Relaxed structures from a DFT study of Y on Nb's site in Nb2O5 (C2/c)

They can include metastable forms and reference structures, such as a clean host or a free molecule. Learned potentials proposed many of the starting structures, and made any amorphous part.

A periodic cell (Nb19O50Y, charge -2), relaxed in r2SCAN:
70
Lattice="6.3972 -7.3394 0.0298 -7.8231 -2.4465 5.3619 -4.9713 -7.3394 -5.4214" pbc="T T T"
Nb -0.717 -13.513 -4.055
Nb -3.537 -11.069 -4.058
O -5.55 -7.097 -4.073
Y -3.61 -6.193 -4.044
O -1.789 -15.04 -3.373
O -1.716 -10.159 -3.423
O 2.032 -11.82 -2.859
O -4.238 -9.478 -2.914
O -7.088 -10.034 -2.552
O -0.676 -12.518 -2.495
O -0.726 -7.604 -2.521
O -3.21 -11.836 -2.043
O 3.172 -9.392 -1.99
O -3.231 -6.986 -1.9
Nb -4.331 -13.488 -1.379
O -6.059 -12.591 -1.444
Nb -1.457 -11.024 -1.37
Nb -7.822 -8.495 -1.38
Nb 2.138 -6.067 -1.359
Nb 2.1 -10.916 -1.325
O 0.321 -10.2 -1.327
Nb -4.247 -8.537 -1.348
O -6.028 -7.792 -1.334
Nb -1.444 -6.056 -1.331
O 0.359 -5.352 -1.327
O -8.806 -11.918 -0.787
O -2.415 -14.289 -0.699
O -2.441 -9.425 -0.688
O 3.929 -6.973 -0.694
O -2.461 -4.52 -0.692
O -4.996 -14.922 -0.476
O -4.958 -10.073 -0.199
O 1.436 -7.658 -0.236
O -4.973 -5.158 -0.202
O 1.429 -2.754 -0.187
O -7.787 -9.5 0.141
O -7.775 -14.425 0.16
O -1.401 -11.932 0.202
O -1.398 -7.056 0.201
O -1.436 -2.19 0.16
O -10.232 -10.291 0.54
O -3.945 -12.595 0.671
O -3.945 -7.706 0.703
O 2.418 -5.263 0.665
O -3.943 -2.791 0.716
O -6.745 -11.786 1.269
Nb -4.983 -11.073 1.334
Nb -8.562 -11.041 1.308
Nb -2.134 -8.628 1.325
O -6.752 -6.88 1.33
Nb -8.549 -6.157 1.324
Nb -4.975 -6.151 1.327
O -0.365 -4.413 1.332
O -0.35 -9.339 1.384
Nb 1.422 -8.556 1.354
Nb -2.161 -3.709 1.358
O -3.159 -10.143 2.003
O -9.489 -7.652 2.034
O -3.151 -5.267 1.984
O 0.721 -6.972 2.388
O -5.7 -9.508 2.466
O -5.657 -4.643 2.502
O -8.513 -5.122 2.839
O -2.126 -7.619 2.854
O -4.643 -6.992 3.364
O -4.655 -2.079 3.369
Nb -2.811 -6.094 4.036
Nb -5.658 -3.62 4.046
Nb -2.84 -10.955 4.05
O -1.047 -10.23 4.081

A periodic cell (Nb19O50Y), relaxed in r2SCAN:
70
Lattice="6.3972 -7.3394 0.0298 -7.8231 -2.4465 5.3619 -4.9713 -7.3394 -5.4214" pbc="T T T"
Nb -0.783 -13.499 -4.068
Nb -3.524 -11.031 -4.073
O -5.667 -7.178 -4.123
Y -3.724 -6.402 -4.111
O -1.697 -10.154 -3.414
O -1.831 -15.042 -3.349
O 2.869 -11.802 -2.909
O -4.223 -9.468 -2.917
O -0.781 -7.498 -2.624
O -0.625 -12.555 -2.492
O -7.102 -10.018 -2.543
O -3.148 -11.86 -2.032
O 3.167 -9.349 -1.952
O -3.252 -7.005 -1.896
O 0.451 -10.368 -1.516
O -6.085 -12.594 -1.438
Nb -1.466 -11.005 -1.445
Nb -7.824 -8.475 -1.386
Nb 2.083 -6.048 -1.368
O 0.289 -5.359 -1.393
Nb -4.368 -13.475 -1.3
Nb -4.267 -8.561 -1.324
O -6.028 -7.787 -1.334
Nb -1.487 -6.128 -1.263
Nb 2.222 -10.852 -1.142
O -8.817 -11.933 -0.795
O -2.385 -9.431 -0.705
O 3.883 -6.968 -0.706
O -2.445 -14.31 -0.631
O -2.431 -4.561 -0.58
O -5.028 -14.903 -0.409
O -4.95 -5.226 -0.276
O -4.94 -10.082 -0.189
O 1.395 -7.648 -0.231
O 1.419 -2.772 -0.218
O -7.76 -9.522 0.115
O -7.778 -14.429 0.181
O -1.355 -11.868 0.219
O -1.453 -2.225 0.178
O -1.365 -7.089 0.255
O -10.216 -10.316 0.498
O -3.923 -12.535 0.629
O -3.96 -2.807 0.649
O -3.934 -7.734 0.708
O 2.39 -5.263 0.654
O -6.733 -11.824 1.282
Nb -8.532 -11.028 1.253
O -6.81 -6.886 1.321
Nb -4.983 -6.176 1.292
Nb -8.496 -5.958 1.26
Nb -5.004 -11.046 1.374
O -0.347 -9.38 1.385
Nb -2.139 -8.673 1.359
Nb 1.363 -8.467 1.403
O -0.331 -4.435 1.393
Nb -2.105 -3.749 1.407
O -3.16 -10.159 2.04
O -3.18 -5.278 1.983
O -9.948 -7.37 2.195
O 0.675 -6.967 2.428
O -5.673 -4.654 2.435
O -5.733 -9.494 2.451
O -2.125 -7.645 2.873
O -8.512 -5.08 2.854
O -4.66 -2.091 3.349
O -4.67 -6.999 3.355
Nb -2.832 -6.129 4.032
Nb -5.64 -3.647 3.985
Nb -2.826 -10.916 4.12
O -1.02 -10.221 4.134

A periodic cell (Nb19O50Y), relaxed in r2SCAN:
70
Lattice="6.3972 -7.3394 0.0298 -7.8231 -2.4465 5.3619 -4.9713 -7.3394 -5.4214" pbc="T T T"
Nb -3.53 -11.012 -4.105
Nb -0.733 -13.539 -4.011
O -5.548 -7.092 -4.023
Y -3.615 -6.16 -4.04
O -1.745 -10.166 -3.396
O -1.825 -15.034 -3.3
O 2.016 -11.782 -2.888
O -4.264 -9.488 -2.904
O -0.704 -12.488 -2.482
O -7.05 -10.155 -2.535
O -0.73 -7.616 -2.508
O -3.233 -11.816 -2.053
O 3.191 -9.399 -1.962
O -3.26 -6.977 -1.952
Nb -4.338 -13.26 -1.524
Nb -7.727 -8.72 -1.497
O -6.113 -12.692 -1.355
Nb -1.385 -10.962 -1.365
Nb -1.434 -6.113 -1.351
Nb 2.135 -10.93 -1.323
O 0.351 -10.171 -1.265
Nb -4.254 -8.532 -1.349
O -6.071 -7.787 -1.325
Nb 2.095 -6.1 -1.321
O 0.336 -5.342 -1.298
O -8.848 -11.957 -0.751
O -2.466 -9.431 -0.697
O -2.465 -4.53 -0.673
O -2.686 -14.47 -0.611
O 3.908 -6.966 -0.638
O -4.081 -14.975 -0.452
O -4.987 -10.076 -0.195
O 1.424 -7.642 -0.178
O -4.985 -5.162 -0.208
O 1.36 -2.764 -0.246
O -1.478 -12.016 0.128
O -7.824 -9.526 0.136
O -7.689 -14.484 0.189
O -1.435 -7.063 0.207
O -1.429 -2.196 0.199
O -10.277 -10.308 0.552
O -3.983 -12.604 0.664
O -3.967 -7.711 0.705
O 2.432 -5.22 0.684
O -3.935 -2.795 0.731
O -6.772 -11.771 1.288
Nb -5.003 -11.065 1.345
Nb -8.583 -11.036 1.296
O -6.812 -6.867 1.3
Nb -5.028 -6.161 1.316
Nb -2.148 -3.828 1.278
O -0.383 -9.355 1.374
Nb -2.176 -8.623 1.353
Nb 1.391 -8.618 1.376
Nb -8.586 -6.097 1.414
O -0.351 -4.456 1.407
O -3.179 -10.144 2.028
O -3.159 -5.297 1.984
O -9.515 -7.621 2.084
O 0.64 -6.983 2.417
O -5.723 -9.521 2.501
O -5.674 -4.656 2.503
O -2.112 -7.647 2.899
O -8.476 -5.078 2.908
O -4.652 -2.129 3.325
O -4.664 -7.016 3.374
Nb -5.695 -3.622 4.043
Nb -2.848 -10.925 4.114
O -1.049 -10.154 4.126
Nb -2.922 -6.171 4.071

A periodic cell (Nb47O120Y, charge -2), relaxed in r2SCAN:
168
Lattice="-12.7944 0 -0.0595 -3.5454 7.3394 -10.813 -3.5454 -7.3394 -10.813" pbc="T T T"
O -7.695 0.265 -20.273
O -10.342 -0.357 -19.603
O -12.842 0.263 -19.131
O -15.66 -0.279 -18.775
O -11.766 -2.096 -18.264
O -18.165 0.349 -18.164
Nb -9.958 -1.17 -17.607
Nb -6.383 -1.198 -17.557
O -8.171 -0.466 -17.553
Nb -16.364 1.277 -17.597
Nb -12.792 1.251 -17.598
O -14.568 1.984 -17.564
O -17.368 -2.098 -16.952
O -10.971 0.367 -16.942
O -17.377 2.826 -16.946
O -7.1 -2.743 -16.414
O -13.478 -0.286 -16.417
O -7.094 2.176 -16.401
O -9.957 -2.176 -16.077
O -16.34 0.278 -16.059
O -9.946 2.726 -16.046
O -12.466 -2.831 -15.581
O -12.462 2.082 -15.556
O -6.075 -0.378 -15.503
O -8.87 -4.45 -14.899
Nb -10.656 -3.713 -14.905
Nb -7.09 -3.72 -14.87
O -15.275 -2.001 -14.925
Nb -17.055 -1.266 -14.913
Nb -13.481 -1.3 -14.885
O -8.87 0.453 -14.894
Nb -10.663 1.175 -14.898
Nb -7.09 1.179 -14.876
O -15.281 2.904 -14.902
Nb -17.064 3.639 -14.901
Nb -13.492 3.63 -14.908
O -11.677 -0.36 -14.268
O -11.664 4.505 -14.255
O -5.295 -2.811 -14.21
O -5.282 2.086 -14.201
O -14.151 -4.539 -13.888
O -7.818 -2.173 -13.724
O -14.217 0.276 -13.748
O -7.801 2.728 -13.716
O -14.172 5.149 -13.745
O -17.056 -5.157 -13.398
O -10.635 -2.739 -13.371
O -17.055 -0.28 -13.378
O -10.638 2.147 -13.354
O -17.048 4.634 -13.371
O -13.143 -2.058 -12.894
O -13.166 2.788 -12.869
O -6.786 -4.529 -12.837
O -6.788 0.361 -12.83
O -6.778 5.269 -12.824
O -16.026 -2.821 -12.277
Nb -11.391 -6.063 -12.199
Nb -7.828 -6.059 -12.189
O -9.603 -5.332 -12.219
Nb -14.29 -3.719 -12.23
Nb -4.974 -3.614 -12.159
Nb -11.432 -1.217 -12.202
Nb -7.844 -1.176 -12.193
O -9.61 -0.467 -12.226
Nb -14.198 1.261 -12.219
Nb -4.981 1.257 -12.162
O -15.991 1.985 -12.214
Nb -11.354 3.686 -12.198
Nb -7.791 3.72 -12.183
O -9.573 4.434 -12.196
Nb -14.174 6.168 -12.204
Nb -4.971 6.182 -12.146
O -12.374 -4.516 -11.555
O -12.356 5.216 -11.602
O -6.017 -2.093 -11.512
O -12.404 0.365 -11.54
O -6 2.804 -11.514
O -14.945 -5.158 -11.34
O -14.924 4.566 -11.088
O -8.543 -2.711 -11.02
O -14.92 -0.279 -11.046
O -8.523 2.16 -11.034
O -8.542 7.065 -11.036
O -11.343 -7.052 -10.67
O -11.36 -2.149 -10.651
O -11.359 2.712 -10.651
O -4.956 -4.625 -10.631
O -4.978 0.276 -10.628
O -4.98 5.147 -10.648
O -13.794 6.82 -10.278
O -7.557 -5.241 -10.177
O -13.91 -2.818 -10.185
O -13.891 2.08 -10.163
O -7.501 -0.365 -10.148
O -7.499 4.53 -10.143
Y -14.991 -6.2 -9.499
Nb -5.725 -6.168 -9.476
O -10.319 -4.43 -9.492
Nb -12.116 -3.719 -9.497
Nb -8.541 -3.71 -9.489
O -3.915 -1.985 -9.475
Nb -14.913 -1.279 -9.521
Nb -5.705 -1.277 -9.477
O -10.302 0.444 -9.493
Nb -12.088 1.176 -9.501
Nb -8.522 1.179 -9.498
O -3.906 2.907 -9.454
Nb -14.909 3.633 -9.531
Nb -5.694 3.624 -9.471
O -10.31 5.335 -9.525
Nb -12.116 6.086 -9.505
Nb -8.546 6.076 -9.499
O -13.118 -0.361 -8.853
O -13.046 -5.219 -8.778
O -6.725 -2.811 -8.823
O -6.713 2.078 -8.829
O -13.101 4.505 -8.846
O -9.235 2.731 -8.356
O -2.952 -4.479 -8.29
O -9.247 -2.157 -8.325
O -2.845 0.279 -8.302
O -2.812 5.19 -8.31
O -12.084 -2.697 -7.974
O -12.083 2.152 -7.959
O -5.698 -5.162 -7.916
O -5.69 -0.284 -7.945
O -5.682 4.622 -7.946
O -14.604 -2.057 -7.467
O -8.207 0.364 -7.453
O -14.607 2.805 -7.467
O -8.236 -4.538 -7.449
Nb -6.397 -3.651 -6.784
Nb -12.795 -1.186 -6.801
Nb -9.223 -1.181 -6.785
O -11.013 -0.45 -6.786
Nb -6.403 1.257 -6.78
Nb -2.83 1.258 -6.767
O -4.617 1.985 -6.775
Nb -12.803 3.708 -6.811
Nb -9.231 3.703 -6.809
O -11.017 4.432 -6.805
Nb -2.85 -3.597 -6.746
O -4.644 -2.863 -6.717
O -7.438 -2.093 -6.131
O -13.821 0.365 -6.149
O -7.422 2.802 -6.146
O -9.937 2.125 -5.697
O -9.96 -2.728 -5.633
O -3.544 -0.279 -5.599
O -12.792 -2.162 -5.259
O -12.789 2.718 -5.276
O -6.39 0.269 -5.25
O -2.518 -2.789 -4.666
O -8.915 -0.363 -4.747
O -2.522 2.08 -4.715
O -5.332 -1.986 -4.061
Nb -7.131 -1.273 -4.081
Nb -3.556 -1.253 -4.053
O -11.725 0.456 -4.09
Nb -13.512 1.18 -4.109
Nb -9.946 1.211 -4.115
O -8.12 2.072 -3.456
O -1.736 -0.353 -3.378
O -4.272 0.291 -2.916
O -7.115 -0.285 -2.551
O -9.632 0.374 -2.077
O -12.422 -0.455 -1.378
O -2.489 0.365 -0.715

A periodic cell (Nb47O120Y), relaxed in r2SCAN:
168
Lattice="-12.7944 0 -0.0595 -3.5454 7.3394 -10.813 -3.5454 -7.3394 -10.813" pbc="T T T"
O -7.65 0.285 -20.296
O -10.324 -0.377 -19.61
O -12.825 0.278 -19.168
O -15.655 -0.274 -18.781
O -11.768 -2.095 -18.275
O -18.157 0.368 -18.213
Nb -9.95 -1.181 -17.608
Nb -6.37 -1.184 -17.574
O -8.166 -0.469 -17.568
Nb -16.336 1.282 -17.591
Nb -12.766 1.278 -17.645
O -14.549 1.998 -17.575
O -17.363 -2.09 -16.957
O -10.981 0.362 -16.963
O -17.367 2.826 -16.944
O -13.509 -0.285 -16.507
O -7.1 -2.735 -16.428
O -7.082 2.177 -16.421
O -9.96 -2.175 -16.072
O -16.325 0.266 -16.063
O -9.95 2.727 -16.079
O -12.472 -2.806 -15.579
O -12.463 2.069 -15.58
O -6.063 -0.368 -15.514
Nb -13.473 -1.232 -14.965
O -8.879 -4.431 -14.887
Nb -10.663 -3.707 -14.905
Nb -7.092 -3.699 -14.887
O -15.253 -1.991 -14.863
Nb -17.052 -1.267 -14.911
O -8.863 0.46 -14.909
Nb -10.651 1.19 -14.929
Nb -7.08 1.189 -14.888
O -15.283 2.894 -14.929
Nb -17.059 3.644 -14.899
Nb -13.498 3.612 -14.931
O -11.674 -0.363 -14.268
O -11.652 4.487 -14.29
O -5.286 -2.817 -14.208
O -5.272 2.094 -14.202
O -14.221 -4.532 -13.865
O -14.195 0.296 -13.778
O -14.177 5.124 -13.76
O -7.799 -2.161 -13.718
O -7.787 2.726 -13.722
O -17.023 -5.171 -13.357
O -10.651 -2.71 -13.38
O -17.049 -0.288 -13.374
O -10.63 2.142 -13.376
O -17.028 4.649 -13.368
O -13.153 -2.024 -12.915
O -13.153 2.782 -12.884
O -6.788 -4.535 -12.824
O -6.766 0.365 -12.835
O -6.765 5.271 -12.822
Nb -14.269 -3.471 -12.387
Nb -11.295 -6.319 -12.336
Nb -7.857 -6.08 -12.166
O -9.643 -5.325 -12.225
O -16.046 -2.893 -12.208
Nb -11.337 -1.152 -12.22
Nb -7.79 -1.17 -12.185
O -9.566 -0.42 -12.189
Nb -14.186 1.26 -12.229
Nb -4.964 1.264 -12.162
O -15.973 1.986 -12.224
Nb -11.344 3.672 -12.202
Nb -7.78 3.718 -12.188
O -9.565 4.422 -12.203
Nb -14.187 6.117 -12.206
Nb -5.053 -3.667 -12.147
Nb -4.952 6.179 -12.143
O -12.386 0.353 -11.552
O -12.354 5.2 -11.615
O -12.639 -4.703 -11.481
O -6.008 -2.097 -11.499
O -5.989 2.806 -11.512
O -14.018 -5.17 -11.296
O -14.909 -0.287 -11.063
O -14.93 4.549 -11.093
O -8.536 -2.696 -11.033
O -8.511 2.166 -11.029
O -8.547 7.065 -11.033
O -11.395 -2.235 -10.752
O -11.336 -7.087 -10.691
O -11.345 2.704 -10.656
O -4.906 -4.653 -10.621
O -4.966 0.282 -10.626
O -4.973 5.154 -10.644
O -13.793 6.809 -10.279
O -7.535 -5.227 -10.185
O -13.903 -2.804 -10.204
O -13.88 2.074 -10.168
O -7.482 -0.355 -10.141
O -7.492 4.529 -10.144
Y -14.939 -6.183 -9.495
Nb -5.716 -6.217 -9.488
O -10.329 -4.406 -9.524
Nb -8.544 -3.703 -9.507
O -3.902 -1.966 -9.462
Nb -14.903 -1.261 -9.519
Nb -5.69 -1.254 -9.457
O -10.297 0.436 -9.498
Nb -12.079 1.183 -9.49
Nb -8.518 1.183 -9.496
O -3.904 2.9 -9.452
Nb -14.91 3.615 -9.528
Nb -5.695 3.619 -9.471
O -10.307 5.324 -9.532
Nb -12.126 6.073 -9.496
Nb -8.553 6.052 -9.493
Nb -12.112 -3.657 -9.427
O -6.715 -2.803 -8.828
O -13.102 -0.36 -8.847
O -6.713 2.083 -8.816
O -13.097 4.493 -8.846
O -13.025 -5.186 -8.742
O -2.924 -4.45 -8.335
O -9.246 -2.146 -8.345
O -2.831 0.292 -8.295
O -9.239 2.724 -8.345
O -2.801 5.188 -8.314
O -5.684 -5.176 -7.933
O -12.025 -2.665 -7.92
O -5.678 -0.275 -7.92
O -12.071 2.15 -7.945
O -5.682 4.617 -7.944
O -8.228 -4.517 -7.482
O -14.573 -2.056 -7.464
O -14.604 2.81 -7.466
O -8.202 0.363 -7.445
Nb -6.35 -3.674 -6.84
Nb -2.82 -3.606 -6.765
Nb -9.242 -1.176 -6.805
Nb -12.805 -1.144 -6.768
O -11.01 -0.423 -6.779
Nb -6.409 1.264 -6.766
Nb -2.841 1.275 -6.763
O -4.624 1.999 -6.763
Nb -12.802 3.712 -6.806
Nb -9.238 3.706 -6.806
O -11.018 4.443 -6.801
O -4.623 -2.865 -6.731
O -7.418 -2.09 -6.14
O -13.824 0.392 -6.135
O -7.431 2.808 -6.126
O -9.939 2.147 -5.668
O -9.941 -2.728 -5.648
O -3.533 -0.269 -5.59
O -12.792 2.739 -5.258
O -12.786 -2.144 -5.246
O -6.389 0.274 -5.234
O -8.907 -0.365 -4.76
O -2.505 -2.779 -4.671
O -2.521 2.095 -4.701
Nb -7.092 -1.384 -4.21
O -5.309 -2.015 -4.078
O -11.729 0.465 -4.097
Nb -13.506 1.207 -4.097
Nb -9.935 1.174 -4.121
Nb -3.518 -1.242 -4.047
O -1.733 -0.339 -3.374
O -8.147 2.084 -3.423
O -4.282 0.288 -2.9
O -7.057 -0.397 -2.569
O -9.618 0.32 -2.123
O -12.403 -0.414 -1.352
O -2.489 0.367 -0.711

A periodic cell (Nb19O50Y), relaxed in HSE06:
70
Lattice="6.3972 -7.3394 0.0298 -7.8231 -2.4465 5.3619 -4.9713 -7.3394 -5.4214" pbc="T T T"
Nb -3.522 -11.011 -4.083
Nb -0.77 -13.527 -4.023
O -5.568 -6.966 -4.045
Y -3.567 -6.191 -3.994
O -1.743 -10.138 -3.396
O -1.814 -15.027 -3.292
O 2.057 -11.816 -2.805
O -4.232 -9.484 -2.848
O -7.093 -10.137 -2.592
O -0.785 -7.59 -2.596
O -0.76 -12.473 -2.541
O -3.256 -11.829 -2.059
O 3.182 -9.421 -1.965
O -3.256 -7.013 -1.93
Nb -4.322 -13.277 -1.506
Nb -7.731 -8.742 -1.521
Nb -1.403 -10.978 -1.38
Nb -1.436 -6.114 -1.354
O -6.102 -12.799 -1.349
Nb 2.143 -10.93 -1.304
O 0.342 -10.27 -1.272
Nb -4.232 -8.555 -1.322
O -6.058 -7.896 -1.342
Nb 2.12 -6.109 -1.307
O 0.345 -5.451 -1.302
O -8.832 -11.982 -0.757
O -2.457 -9.458 -0.69
O -2.457 -4.55 -0.664
O -2.719 -14.489 -0.595
O 3.91 -6.996 -0.635
O -4.074 -14.939 -0.4
O 1.401 -2.751 -0.171
O -4.946 -10.065 -0.127
O 1.461 -7.626 -0.109
O -4.952 -5.151 -0.144
O -7.79 -14.472 0.128
O -1.508 -12.026 0.065
O -7.842 -9.554 0.06
O -1.457 -7.078 0.143
O -1.463 -2.192 0.133
O -10.248 -10.315 0.519
O -3.982 -12.568 0.684
O -3.966 -7.682 0.704
O 2.402 -5.198 0.684
O -3.944 -2.769 0.724
O -6.758 -11.684 1.301
Nb -8.588 -11.044 1.278
Nb -2.184 -8.615 1.341
O -6.802 -6.769 1.297
Nb -5.013 -6.151 1.327
Nb -2.165 -3.816 1.259
Nb -4.985 -11.057 1.363
O -0.378 -9.25 1.37
Nb 1.409 -8.607 1.391
Nb -8.591 -6.078 1.4
O -0.369 -4.355 1.382
O -3.168 -10.111 2.032
O -3.143 -5.26 1.974
O -9.479 -7.577 2.105
O 0.68 -6.984 2.477
O -5.688 -9.534 2.567
O -5.637 -4.68 2.56
O -2.155 -7.631 2.832
O -8.512 -5.06 2.845
O -4.673 -2.151 3.325
O -4.668 -7.04 3.372
Nb -5.679 -3.638 4.045
Nb -2.865 -10.932 4.093
O -1.046 -10.267 4.121
Nb -2.938 -6.175 4.051

A periodic cell (Nb19O50Y, charge -2), relaxed in HSE06:
70
Lattice="6.3972 -7.3394 0.0298 -7.8231 -2.4465 5.3619 -4.9713 -7.3394 -5.4214" pbc="T T T"
Nb -0.752 -13.504 -4.068
O -5.578 -7 -4.076
Nb -3.531 -11.058 -4.041
Y -3.587 -6.197 -4.025
O -1.788 -15.026 -3.368
O -1.715 -10.128 -3.421
O 2.068 -11.838 -2.78
O -4.206 -9.485 -2.845
O -0.723 -12.492 -2.564
O -7.124 -10.028 -2.62
O -0.767 -7.592 -2.598
O -3.209 -11.848 -2.049
O 3.167 -9.414 -1.994
O -3.23 -7.019 -1.893
Nb -4.323 -13.5 -1.362
O -6.072 -12.688 -1.441
Nb -1.475 -11.025 -1.389
Nb -7.829 -8.509 -1.395
Nb 2.11 -10.916 -1.302
O 0.324 -10.294 -1.321
Nb -4.233 -8.546 -1.325
O -6.026 -7.895 -1.343
Nb -1.451 -6.069 -1.342
Nb 2.151 -6.079 -1.346
O 0.36 -5.458 -1.331
O -8.8 -11.949 -0.783
O -2.396 -14.326 -0.693
O -2.439 -9.445 -0.678
O 3.928 -7.003 -0.693
O -2.449 -4.552 -0.691
O -4.948 -14.894 -0.438
O 1.466 -7.642 -0.161
O -4.921 -10.057 -0.127
O -4.939 -5.141 -0.134
O 1.46 -2.743 -0.119
O -7.818 -14.438 0.088
O -1.44 -11.943 0.129
O -7.816 -9.519 0.07
O -1.43 -7.066 0.139
O -1.47 -2.194 0.093
O -10.211 -10.296 0.516
O -3.95 -12.571 0.675
O -3.948 -7.675 0.7
O 2.396 -5.229 0.657
O -3.944 -2.765 0.712
O -6.733 -11.688 1.281
Nb -8.571 -11.044 1.287
Nb -2.147 -8.614 1.315
O -6.746 -6.775 1.325
Nb -8.554 -6.139 1.31
Nb -4.961 -6.14 1.343
O -0.367 -4.312 1.338
Nb -2.172 -3.7 1.338
Nb -4.966 -11.065 1.35
O -0.356 -9.235 1.379
Nb 1.435 -8.549 1.376
O -3.148 -10.111 2.008
O -9.458 -7.613 2.04
O -3.147 -5.233 1.984
O -5.665 -9.522 2.533
O 0.756 -6.995 2.455
O -5.622 -4.66 2.563
O -2.161 -7.604 2.792
O -8.548 -5.101 2.772
O -4.658 -7.023 3.357
O -4.661 -2.113 3.368
Nb -2.854 -10.961 4.032
Nb -2.831 -6.101 4.018
O -1.044 -10.334 4.081
Nb -5.643 -3.637 4.054

A periodic cell (Nb19O50Y, charge -1, net moment 1 μB), relaxed in HSE06:
70
Lattice="6.3972 -7.3394 0.0298 -7.8231 -2.4465 5.3619 -4.9713 -7.3394 -5.4214" pbc="T T T"
Nb -0.768 -13.506 -4.056
Nb -3.518 -11.013 -4.081
O -5.589 -6.995 -4.067
Y -3.588 -6.262 -3.944
O -1.801 -15.02 -3.36
O -1.717 -10.123 -3.418
O -4.199 -9.46 -2.852
O 2.064 -11.833 -2.8
O -0.748 -12.478 -2.555
O -7.142 -10.034 -2.599
O -0.778 -7.587 -2.6
O -3.222 -11.816 -2.051
O 3.179 -9.42 -1.994
O -3.237 -7.023 -1.857
Nb -4.215 -13.357 -1.465
O -6.025 -12.797 -1.378
Nb -1.397 -10.975 -1.379
Nb -7.824 -8.529 -1.409
Nb 2.158 -10.94 -1.307
O 0.363 -10.273 -1.294
Nb -4.238 -8.562 -1.304
O -6.045 -7.889 -1.343
Nb -1.428 -6.074 -1.329
Nb 2.156 -6.085 -1.342
O 0.367 -5.448 -1.323
O -8.793 -11.951 -0.788
O -2.548 -14.373 -0.699
O -2.434 -9.448 -0.682
O 3.926 -7.001 -0.68
O -2.44 -4.547 -0.681
O -4.945 -14.922 -0.441
O 1.466 -7.63 -0.153
O 1.447 -2.736 -0.163
O -4.928 -10.067 -0.132
O -4.928 -5.15 -0.145
O -7.81 -14.447 0.101
O -1.454 -11.968 0.091
O -7.82 -9.513 0.067
O -1.466 -2.193 0.101
O -1.425 -7.066 0.151
O -10.212 -10.294 0.5
O -3.951 -12.566 0.673
O -3.952 -7.682 0.712
O 2.399 -5.205 0.665
O -3.939 -2.763 0.713
O -6.738 -11.683 1.285
Nb -8.567 -11.037 1.279
Nb -2.154 -8.611 1.329
O -6.762 -6.769 1.296
Nb -8.58 -6.136 1.323
Nb -4.973 -6.142 1.337
Nb -2.162 -3.709 1.343
Nb -4.966 -11.07 1.356
O -0.356 -9.234 1.377
Nb 1.437 -8.576 1.36
O -0.353 -4.3 1.375
O -3.151 -10.113 2.011
O -3.127 -5.234 1.983
O -9.473 -7.616 2.056
O 0.751 -6.964 2.448
O -5.667 -9.523 2.538
O -5.616 -4.656 2.545
O -2.156 -7.615 2.811
O -8.543 -5.103 2.778
O -4.678 -2.102 3.349
O -4.649 -7.019 3.363
Nb -2.855 -10.955 4.041
Nb -2.854 -6.127 4.029
Nb -5.646 -3.621 4.028
O -1.046 -10.329 4.071

A periodic cell (Nb19O50Y), relaxed in DD-RSH-CAM:
70
Lattice="6.3972 -7.3394 0.0298 -7.8231 -2.4465 5.3619 -4.9713 -7.3394 -5.4214" pbc="T T T"
Nb -3.521 -11.007 -4.075
O -5.567 -6.912 -4.051
Nb -0.779 -13.521 -4.031
Y -3.547 -6.194 -3.976
O -1.744 -10.127 -3.395
O -1.808 -15.023 -3.284
O 2.077 -11.831 -2.776
O -4.218 -9.49 -2.832
O -0.782 -12.463 -2.563
O -7.112 -10.131 -2.611
O -0.808 -7.578 -2.627
O -3.264 -11.836 -2.066
O 3.18 -9.43 -1.969
O -3.254 -7.027 -1.928
Nb -4.316 -13.284 -1.495
Nb -7.734 -8.752 -1.531
Nb -1.41 -10.986 -1.389
Nb -1.437 -6.121 -1.359
O -6.098 -12.842 -1.345
Nb 2.144 -10.935 -1.295
O 0.338 -10.308 -1.275
Nb -4.224 -8.568 -1.314
O -6.053 -7.94 -1.349
Nb 2.128 -6.117 -1.297
O 0.347 -5.495 -1.302
O -8.827 -11.991 -0.754
O -2.456 -9.468 -0.685
O -2.455 -4.559 -0.657
O -2.719 -14.492 -0.583
O 3.912 -7.006 -0.629
O -4.063 -14.929 -0.382
O -4.929 -10.058 -0.106
O 1.478 -7.618 -0.084
O -4.938 -5.142 -0.123
O 1.417 -2.744 -0.15
O -1.525 -12.034 0.042
O -7.852 -9.567 0.035
O -7.828 -14.472 0.106
O -1.468 -7.085 0.124
O -1.477 -2.196 0.113
O -10.242 -10.312 0.505
O -3.985 -12.556 0.687
O -3.966 -7.671 0.698
O 2.392 -5.189 0.681
O -3.947 -2.759 0.717
O -6.755 -11.65 1.305
Nb -8.591 -11.042 1.266
Nb -2.188 -8.607 1.335
O -6.799 -6.73 1.298
Nb -5.007 -6.142 1.334
Nb -2.171 -3.809 1.251
Nb -4.981 -11.049 1.373
O -0.378 -9.211 1.369
Nb 1.413 -8.601 1.402
Nb -8.594 -6.069 1.393
O -0.375 -4.319 1.374
O -3.166 -10.098 2.037
O -3.14 -5.249 1.975
O -9.47 -7.56 2.115
O 0.699 -6.989 2.502
O -5.672 -9.542 2.591
O -5.62 -4.69 2.58
O -2.172 -7.622 2.811
O -8.528 -5.049 2.823
O -4.68 -2.159 3.321
O -4.669 -7.051 3.369
Nb -2.947 -6.179 4.042
Nb -5.676 -3.646 4.049
Nb -2.872 -10.94 4.085
O -1.048 -10.309 4.115
